Relaxed structures: La2Pd2Cu

One point defect at a time was put into La2Pd2Cu: Cu vacancy; La vacancy. The perfect cell has 40 atoms. Its lattice was held, and the atoms relaxed.

La2Pd2Cu (Immm), relaxed in r2SCAN:
{"group": "Immm", "cell": {"a": 4.591, "b": 5.669, "c": 8.558}, "sites": [["Cu", "2b", 0, 0.5, 0.5], ["La", "4i", 0, 0, 0.3059], ["Pd", "4g", 0, 0.2507, 0]]}

A neutral Cu vacancy in La2Pd2Cu (Immm), 40-atom cell, relaxed in r2SCAN:
{"group": "Fmmm", "cell": {"a": 11.338, "b": 17.117, "c": 18.362}, "sites": [["Cu", "4b", 0, 0, 0.5], ["Cu", "8i", 0, 0, 0.253], ["Cu", "16j", 0.25, 0.25, 0.1248], ["La", "16k", 0.25, 0.0977, 0.25], ["La", "16m", 0, 0.1525, 0.3762], ["La", "16m", 0, 0.1542, 0.1272], ["La", "16o", 0.2464, 0.0972, 0], ["Pd", "16l", 0.1247, 0.25, 0.25], ["Pd", "16n", 0.1256, 0, 0.1283], ["Pd", "16n", 0.1266, 0, 0.3769], ["Pd", "16o", 0.1248, 0.2491, 0]]}

A neutral Cu vacancy in La2Pd2Cu (Immm), 40-atom cell, relaxed in PBEsol:
{"group": "Fmmm", "cell": {"a": 11.147, "b": 16.958, "c": 18.143}, "sites": [["Cu", "4b", 0, 0, 0.5], ["Cu", "8i", 0, 0, 0.2524], ["Cu", "16j", 0.25, 0.25, 0.1248], ["La", "16k", 0.25, 0.0971, 0.25], ["La", "16m", 0, 0.153, 0.3761], ["La", "16m", 0, 0.1544, 0.1271], ["La", "16o", 0.2464, 0.0967, 0], ["Pd", "16l", 0.1247, 0.25, 0.25], ["Pd", "16n", 0.1253, 0, 0.1275], ["Pd", "16n", 0.1264, 0, 0.3767], ["Pd", "16o", 0.1248, 0.2493, 0]]}

A neutral La vacancy in La2Pd2Cu (Immm), 40-atom cell, relaxed in r2SCAN:
{"group": "Fmm2", "cell": {"a": 11.338, "b": 18.362, "c": 17.117}, "sites": [["Cu", "8b", 0.25, 0.25, 0.2532], ["Cu", "8c", 0, 0.1239, 0.5044], ["Cu", "8c", 0, 0.127, 0.9875], ["Cu", "8d", 0.2496, 0, 0.2502], ["La", "4a", 0, 0, 0.3191], ["La", "4a", 0, 0, 0.6429], ["La", "4a", 0, 0, 0.8421], ["La", "8c", 0, 0.2346, 0.6518], ["La", "8c", 0, 0.2431, 0.8491], ["La", "16e", 0.2179, 0.1138, 0.1024], ["La", "16e", 0.2415, 0.1246, 0.4072], ["Pd", "8d", 0.1198, 0, 0.9921], ["Pd", "8d", 0.1249, 0, 0.4952], ["Pd", "16e", 0.1231, 0.1312, 0.2551], ["Pd", "16e", 0.1267, 0.2496, 0.5047], ["Pd", "16e", 0.1284, 0.1229, 0.7495]]}

A neutral La vacancy in La2Pd2Cu (Immm), 40-atom cell, relaxed in PBEsol:
{"group": "Fmm2", "cell": {"a": 11.147, "b": 18.143, "c": 16.958}, "sites": [["Cu", "8b", 0.25, 0.25, 0.2521], ["Cu", "8c", 0, 0.124, 0.5045], ["Cu", "8c", 0, 0.1268, 0.9878], ["Cu", "8d", 0.2492, 0, 0.251], ["La", "4a", 0, 0, 0.3245], ["La", "4a", 0, 0, 0.645], ["La", "4a", 0, 0, 0.8422], ["La", "8c", 0, 0.2376, 0.6528], ["La", "8c", 0, 0.2445, 0.8488], ["La", "16e", 0.2217, 0.1145, 0.1013], ["La", "16e", 0.2432, 0.1253, 0.4064], ["Pd", "8d", 0.1207, 0, 0.9923], ["Pd", "8d", 0.1253, 0, 0.4955], ["Pd", "16e", 0.1232, 0.1297, 0.2548], ["Pd", "16e", 0.1266, 0.2493, 0.5048], ["Pd", "16e", 0.1274, 0.1233, 0.7491]]}
